Relaxed structures: HfZrSi2S2

In HfZrSi2S2, one Zr atom in 4 was replaced by Ti or Sn. All runs used one cell of 24 atoms, in which the atoms and the lattice relaxed.

HfZrSi2S2 (P4mm), relaxed in PBEsol (VASP):
{"group": "P4mm", "cell": {"a": 3.515, "c": 7.958}, "sites": [["Hf", "1b", 0.5, 0.5, 0.7291], ["S", "1a", 0, 0, 0.6226], ["S", "1b", 0.5, 0.5, 0.3809], ["Si", "2c", 0, 0.5, 0.9984], ["Zr", "1a", 0, 0, 0.2707]]}

Ti substituting for Zr in HfZrSi2S2 (P4mm), 1 in 4, relaxed in PBEsol (VASP):
{"group": "I4mm", "cell": {"a": 6.997, "c": 15.836}, "sites": [["Hf", "8c", 0.2496, 0.2496, 0.1355], ["S", "2a", 0, 0, 0.1905], ["S", "2a", 0, 0, 0.6898], ["S", "4b", 0, 0.5, 0.1886], ["S", "8c", 0.2447, 0.2447, 0.3106], ["Si", "8d", 0, 0.2483, 0.4993], ["Si", "8d", 0, 0.2502, 0.0002], ["Ti", "2a", 0, 0, 0.369], ["Zr", "2a", 0, 0, 0.8637], ["Zr", "4b", 0, 0.5, 0.3638]]}

Sn substituting for Zr in HfZrSi2S2 (P4mm), 1 in 4, relaxed in PBEsol (VASP):
{"group": "I4mm", "cell": {"a": 7.079, "c": 16.078}, "sites": [["Hf", "8c", 0.2496, 0.2496, 0.137], ["S", "2a", 0, 0, 0.1841], ["S", "2a", 0, 0, 0.6869], ["S", "4b", 0, 0.5, 0.1901], ["S", "8c", 0.2405, 0.2405, 0.8068], ["Si", "8d", 0, 0.2508, 0.0014], ["Si", "8d", 0, 0.2544, 0.5038], ["Sn", "2a", 0, 0, 0.364], ["Zr", "2a", 0, 0, 0.8618], ["Zr", "4b", 0, 0.5, 0.3634]]}
